Relaxed structures: NbSiC2

In NbSiC2 at 5 GPa, every Nb atom was replaced by Ti or W. Each began in the structure of NbSiC2, and the atoms and the lattice relaxed at 5 GPa within its symmetry.

TiSiC2 (P63mc), at 5 GPa, relaxed in PBEsol:
{"group": "P6_3mc", "cell": {"a": 3.201, "c": 10.141}, "sites": [["C", "2a", 0, 0, 0.4882], ["C", "2b", "1/3", "2/3", 0.2551], ["Si", "2b", "1/3", "2/3", 0.4387], ["Ti", "2a", 0, 0, 0.194]]}

WSiC2 (P63mc), at 5 GPa, relaxed in PBEsol:
{"group": "P6_3mc", "cell": {"a": 3.058, "c": 11.147}, "sites": [["C", "2a", 0, 0, 0.491], ["C", "2b", "1/3", "2/3", 0.2669], ["Si", "2b", "1/3", "2/3", 0.4398], ["W", "2a", 0, 0, 0.1782]]}
